Relaxed structures: Cs3RbS2

Hydrostatic pressure was applied to Cs3RbS2. The atoms and the lattice relaxed at each pressure.

Cs3RbS2 (P-4m2), relaxed in MS2 (GPAW):
{"group": "P-4m2", "cell": {"a": 5.695, "c": 8.053}, "sites": [["Cs", "1a", 0, 0, 0], ["Cs", "1b", 0.5, 0.5, 0], ["Cs", "1c", 0.5, 0.5, 0.5], ["Rb", "1d", 0, 0, 0.5], ["S", "2g", 0, 0.5, 0.2558]]}

Cs3RbS2 (P-4m2), at 0.5 GPa, relaxed in r2SCAN (our DFT code):
{"group": "P-4m2", "cell": {"a": 5.652, "c": 7.991}, "sites": [["Cs", "1a", 0, 0, 0], ["Cs", "1b", 0.5, 0.5, 0], ["Cs", "1c", 0.5, 0.5, 0.5], ["Rb", "1d", 0, 0, 0.5], ["S", "2g", 0, 0.5, 0.2564]]}

Cs3RbS2 (P-4m2), at 0.5 GPa, relaxed in PBEsol (our DFT code):
{"group": "P-4m2", "cell": {"a": 5.556, "c": 7.855}, "sites": [["Cs", "1a", 0, 0, 0], ["Cs", "1b", 0.5, 0.5, 0], ["Cs", "1c", 0.5, 0.5, 0.5], ["Rb", "1d", 0, 0, 0.5], ["S", "2g", 0, 0.5, 0.2556]]}

Cs3RbS2 (P-4m2), at 0.5 GPa, relaxed in MS2 (GPAW):
{"group": "P-4m2", "cell": {"a": 5.639, "c": 7.973}, "sites": [["Cs", "1a", 0, 0, 0], ["Cs", "1b", 0.5, 0.5, 0], ["Cs", "1c", 0.5, 0.5, 0.5], ["Rb", "1d", 0, 0, 0.5], ["S", "2g", 0, 0.5, 0.256]]}

Cs3RbS2 (P-4m2), at 1 GPa, relaxed in r2SCAN (our DFT code):
{"group": "P-4m2", "cell": {"a": 5.603, "c": 7.92}, "sites": [["Cs", "1a", 0, 0, 0], ["Cs", "1b", 0.5, 0.5, 0], ["Cs", "1c", 0.5, 0.5, 0.5], ["Rb", "1d", 0, 0, 0.5], ["S", "2g", 0, 0.5, 0.2565]]}

Cs3RbS2 (P-4m2), at 1 GPa, relaxed in PBEsol (our DFT code):
{"group": "P-4m2", "cell": {"a": 5.508, "c": 7.787}, "sites": [["Cs", "1a", 0, 0, 0], ["Cs", "1b", 0.5, 0.5, 0], ["Cs", "1c", 0.5, 0.5, 0.5], ["Rb", "1d", 0, 0, 0.5], ["S", "2g", 0, 0.5, 0.2558]]}

Cs3RbS2 (P-4m2), at 1 GPa, relaxed in MS2 (GPAW):
{"group": "P-4m2", "cell": {"a": 5.589, "c": 7.902}, "sites": [["Cs", "1a", 0, 0, 0], ["Cs", "1b", 0.5, 0.5, 0], ["Cs", "1c", 0.5, 0.5, 0.5], ["Rb", "1d", 0, 0, 0.5], ["S", "2g", 0, 0.5, 0.2561]]}

Cs3RbS2 (P-4m2), at 1.5 GPa, relaxed in r2SCAN (our DFT code):
{"group": "P-4m2", "cell": {"a": 5.559, "c": 7.857}, "sites": [["Cs", "1a", 0, 0, 0], ["Cs", "1b", 0.5, 0.5, 0], ["Cs", "1c", 0.5, 0.5, 0.5], ["Rb", "1d", 0, 0, 0.5], ["S", "2g", 0, 0.5, 0.2566]]}

Cs3RbS2 (P-4m2), at 1.5 GPa, relaxed in PBEsol (our DFT code):
{"group": "P-4m2", "cell": {"a": 5.466, "c": 7.726}, "sites": [["Cs", "1a", 0, 0, 0], ["Cs", "1b", 0.5, 0.5, 0], ["Cs", "1c", 0.5, 0.5, 0.5], ["Rb", "1d", 0, 0, 0.5], ["S", "2g", 0, 0.5, 0.2559]]}

Cs3RbS2 (P-4m2), at 1.5 GPa, relaxed in MS2 (GPAW):
{"group": "P-4m2", "cell": {"a": 5.545, "c": 7.839}, "sites": [["Cs", "1a", 0, 0, 0], ["Cs", "1b", 0.5, 0.5, 0], ["Cs", "1c", 0.5, 0.5, 0.5], ["Rb", "1d", 0, 0, 0.5], ["S", "2g", 0, 0.5, 0.2562]]}
